Relaxed structures: AgIn2

In AgIn2, one In atom in 16 was replaced by Cr, Ru or Pd. All runs used one cell of 24 atoms, in which the atoms and the lattice relaxed.

Cr substituting for In in AgIn2 (I4/mcm), 1 in 16, spin-polarized, relaxed in r2SCAN:
{"group": "Imm2", "cell": {"a": 9.879, "b": 11.222, "c": 9.584}, "sites": [["Ag", "8e", 0.242, 0.1253, 0.7471], ["Ag", "8e", 0.2445, 0.3757, 0.7563], ["Cr", "2b", 0, 0.5, 0.3129], ["In", "2a", 0, 0, 0.3344], ["In", "2a", 0, 0, 0.6447], ["In", "2b", 0, 0.5, 0.6317], ["In", "4c", 0.1521, 0.5, 0.0066], ["In", "4c", 0.1553, 0, 0.0014], ["In", "4d", 0, 0.2486, 0.8554], ["In", "4d", 0, 0.255, 0.1731], ["In", "8e", 0.1516, 0.2608, 0.4975]]}

Cr substituting for In in AgIn2 (I4/mcm), 1 in 16, spin-polarized, relaxed in PBEsol:
{"group": "Imm2", "cell": {"a": 9.752, "b": 11.11, "c": 9.5}, "sites": [["Ag", "8e", 0.2451, 0.1252, 0.7498], ["Ag", "8e", 0.2452, 0.3758, 0.7547], ["Cr", "2b", 0, 0.5, 0.3116], ["In", "2a", 0, 0, 0.3393], ["In", "2a", 0, 0, 0.6512], ["In", "2b", 0, 0.5, 0.6263], ["In", "4c", 0.1527, 0.5, 0.0058], ["In", "4c", 0.1556, 0, 0.0018], ["In", "4d", 0, 0.2499, 0.8522], ["In", "4d", 0, 0.2555, 0.1699], ["In", "8e", 0.1522, 0.257, 0.4986]]}

Ru substituting for In in AgIn2 (I4/mcm), 1 in 16, relaxed in r2SCAN (doubtful: the cells may differ in a second way, such as a distortion that only some of them made, so their differences needn't come from the stated change):
{"group": "Imm2", "cell": {"a": 9.956, "b": 11.396, "c": 9.386}, "sites": [["Ag", "8e", 0.2122, 0.3762, 0.7528], ["Ag", "8e", 0.2418, 0.1243, 0.7618], ["In", "2a", 0, 0, 0.3273], ["In", "2a", 0, 0, 0.6535], ["In", "2b", 0, 0.5, 0.5396], ["In", "4c", 0.1551, 0.5, 0.0098], ["In", "4c", 0.1588, 0, 0.0187], ["In", "4d", 0, 0.2302, 0.8737], ["In", "4d", 0, 0.2665, 0.1892], ["In", "8e", 0.153, 0.2411, 0.4984], ["Ru", "2b", 0, 0.5, 0.2449]]}

Ru substituting for In in AgIn2 (I4/mcm), 1 in 16, relaxed in PBEsol (doubtful: the cells may differ in a second way, such as a distortion that only some of them made, so their differences needn't come from the stated change):
{"group": "Imm2", "cell": {"a": 9.834, "b": 11.252, "c": 9.314}, "sites": [["Ag", "8e", 0.2286, 0.3765, 0.7542], ["Ag", "8e", 0.2432, 0.1244, 0.7618], ["In", "2a", 0, 0, 0.3355], ["In", "2a", 0, 0, 0.6592], ["In", "2b", 0, 0.5, 0.5468], ["In", "4c", 0.1544, 0, 0.014], ["In", "4c", 0.1551, 0.5, 0.0085], ["In", "4d", 0, 0.2421, 0.863], ["In", "4d", 0, 0.2636, 0.184], ["In", "8e", 0.1525, 0.2451, 0.502], ["Ru", "2b", 0, 0.5, 0.2474]]}

Pd substituting for In in AgIn2 (I4/mcm), 1 in 16, relaxed in r2SCAN (doubtful: the cells may differ in a second way, such as a distortion that only some of them made, so their differences needn't come from the stated change):
{"group": "Imm2", "cell": {"a": 9.909, "b": 11.36, "c": 9.454}, "sites": [["Ag", "8e", 0.2319, 0.3761, 0.7543], ["Ag", "8e", 0.2406, 0.1248, 0.7599], ["In", "2a", 0, 0, 0.329], ["In", "2a", 0, 0, 0.6486], ["In", "2b", 0, 0.5, 0.549], ["In", "4c", 0.1554, 0, 0.0115], ["In", "4c", 0.1586, 0.5, 0.0073], ["In", "4d", 0, 0.246, 0.8688], ["In", "4d", 0, 0.2593, 0.1906], ["In", "8e", 0.1532, 0.2462, 0.5034], ["Pd", "2b", 0, 0.5, 0.2469]]}

Pd substituting for In in AgIn2 (I4/mcm), 1 in 16, relaxed in PBEsol (doubtful: the cells may differ in a second way, such as a distortion that only some of them made, so their differences needn't come from the stated change):
{"group": "Imm2", "cell": {"a": 9.797, "b": 11.222, "c": 9.374}, "sites": [["Ag", "8e", 0.2366, 0.3765, 0.7538], ["Ag", "8e", 0.2433, 0.1251, 0.7607], ["In", "2a", 0, 0, 0.3367], ["In", "2a", 0, 0, 0.6567], ["In", "2b", 0, 0.5, 0.5563], ["In", "4c", 0.154, 0, 0.0101], ["In", "4c", 0.1578, 0.5, 0.0072], ["In", "4d", 0, 0.25, 0.8609], ["In", "4d", 0, 0.2583, 0.1833], ["In", "8e", 0.153, 0.246, 0.5042], ["Pd", "2b", 0, 0.5, 0.2523]]}

Pd substituting for In in AgIn2 (I4/mcm), 1 in 16, relaxed in HSE06 (doubtful: the cells may differ in a second way, such as a distortion that only some of them made, so their differences needn't come from the stated change):
{"group": "Imm2", "cell": {"a": 9.958, "b": 11.413, "c": 9.511}, "sites": [["Ag", "8e", 0.2345, 0.3762, 0.7542], ["Ag", "8e", 0.243, 0.1248, 0.7616], ["In", "2a", 0, 0, 0.3353], ["In", "2a", 0, 0, 0.6556], ["In", "2b", 0, 0.5, 0.5425], ["In", "4c", 0.154, 0, 0.012], ["In", "4c", 0.1592, 0.5, 0.0068], ["In", "4d", 0, 0.2477, 0.8646], ["In", "4d", 0, 0.2594, 0.1871], ["In", "8e", 0.1533, 0.2449, 0.5049], ["Pd", "2b", 0, 0.5, 0.2433]]}
